Relaxed structures: AgAl3

In AgAl3, every Ag atom was replaced by Cu, Ru or Rh. Each began in the structure of AgAl3, and the atoms and the lattice relaxed within its symmetry.

AgAl3 (P4/nmm), relaxed in rev-vdW-DF2 (VASP):
{"group": "P4/nmm", "origin": 2, "cell": {"a": 2.885, "c": 15.943}, "sites": [["Ag", "2c", 0.25, 0.25, 0.809], ["Al", "2c", 0.25, 0.25, 0.0647], ["Al", "2c", 0.25, 0.25, 0.3148], ["Al", "2c", 0.25, 0.25, 0.5615]]}

CuAl3 (P4/nmm), unstable to distortion according to a learned potential, relaxed in r2SCAN (our DFT code):
{"group": "P4/nmm", "origin": 2, "cell": {"a": 2.787, "c": 15.031}, "sites": [["Al", "2c", 0.25, 0.25, 0.0711], ["Al", "2c", 0.25, 0.25, 0.2967], ["Al", "2c", 0.25, 0.25, 0.5675], ["Cu", "2c", 0.25, 0.25, 0.8147]]}

CuAl3 (P4/nmm), unstable to distortion according to a learned potential, relaxed in PBEsol (our DFT code):
{"group": "P4/nmm", "origin": 2, "cell": {"a": 2.791, "c": 15.085}, "sites": [["Al", "2c", 0.25, 0.25, 0.0715], ["Al", "2c", 0.25, 0.25, 0.2949], ["Al", "2c", 0.25, 0.25, 0.5682], ["Cu", "2c", 0.25, 0.25, 0.8153]]}

CuAl3 (P4/nmm), unstable to distortion according to a learned potential, relaxed in rev-vdW-DF2 (VASP):
{"group": "P4/nmm", "origin": 2, "cell": {"a": 2.806, "c": 15.23}, "sites": [["Al", "2c", 0.25, 0.25, 0.0711], ["Al", "2c", 0.25, 0.25, 0.2958], ["Al", "2c", 0.25, 0.25, 0.5681], ["Cu", "2c", 0.25, 0.25, 0.815]]}

RuAl3 (P4/nmm), relaxed in r2SCAN (our DFT code):
{"group": "P4/nmm", "origin": 2, "cell": {"a": 3.231, "c": 10.923}, "sites": [["Al", "2c", 0.25, 0.25, 0.0651], ["Al", "2c", 0.25, 0.25, 0.3037], ["Al", "2c", 0.25, 0.25, 0.5631], ["Ru", "2c", 0.25, 0.25, 0.8107]]}

RuAl3 (P4/nmm), relaxed in PBEsol (our DFT code):
{"group": "P4/nmm", "origin": 2, "cell": {"a": 3.239, "c": 10.877}, "sites": [["Al", "2c", 0.25, 0.25, 0.0647], ["Al", "2c", 0.25, 0.25, 0.303], ["Al", "2c", 0.25, 0.25, 0.5635], ["Ru", "2c", 0.25, 0.25, 0.8109]]}

RuAl3 (P4/nmm), relaxed in rev-vdW-DF2 (VASP):
{"group": "P4/nmm", "origin": 2, "cell": {"a": 3.263, "c": 10.877}, "sites": [["Al", "2c", 0.25, 0.25, 0.0644], ["Al", "2c", 0.25, 0.25, 0.3034], ["Al", "2c", 0.25, 0.25, 0.5631], ["Ru", "2c", 0.25, 0.25, 0.8107]]}

RhAl3 (P4/nmm), relaxed in PBEsol (our DFT code):
{"group": "P4/nmm", "origin": 2, "cell": {"a": 2.901, "c": 14.203}, "sites": [["Al", "2c", 0.25, 0.25, 0.068], ["Al", "2c", 0.25, 0.25, 0.2833], ["Al", "2c", 0.25, 0.25, 0.5737], ["Rh", "2c", 0.25, 0.25, 0.8286]]}

RhAl3 (P4/nmm), relaxed in rev-vdW-DF2 (VASP):
{"group": "P4/nmm", "origin": 2, "cell": {"a": 2.915, "c": 14.295}, "sites": [["Al", "2c", 0.25, 0.25, 0.0677], ["Al", "2c", 0.25, 0.25, 0.283], ["Al", "2c", 0.25, 0.25, 0.5741], ["Rh", "2c", 0.25, 0.25, 0.8289]]}

CuAl3 (P4/nmm), held on the lattice of AgAl3, relaxed in r2SCAN (our DFT code):
{"group": "P4/nmm", "origin": 2, "cell": {"a": 2.858, "c": 15.921}, "sites": [["Al", "2c", 0.25, 0.25, 0.0718], ["Al", "2c", 0.25, 0.25, 0.2921], ["Al", "2c", 0.25, 0.25, 0.5698], ["Cu", "2c", 0.25, 0.25, 0.816]]}

CuAl3 (P4/nmm), held on the lattice of AgAl3, relaxed in PBEsol (our DFT code):
{"group": "P4/nmm", "origin": 2, "cell": {"a": 2.867, "c": 15.802}, "sites": [["Al", "2c", 0.25, 0.25, 0.0729], ["Al", "2c", 0.25, 0.25, 0.2904], ["Al", "2c", 0.25, 0.25, 0.5702], ["Cu", "2c", 0.25, 0.25, 0.8163]]}

CuAl3 (P4/nmm), held on the lattice of AgAl3, relaxed in rev-vdW-DF2 (VASP):
{"group": "P4/nmm", "origin": 2, "cell": {"a": 2.885, "c": 15.945}, "sites": [["Al", "2c", 0.25, 0.25, 0.0724], ["Al", "2c", 0.25, 0.25, 0.2912], ["Al", "2c", 0.25, 0.25, 0.5702], ["Cu", "2c", 0.25, 0.25, 0.8161]]}
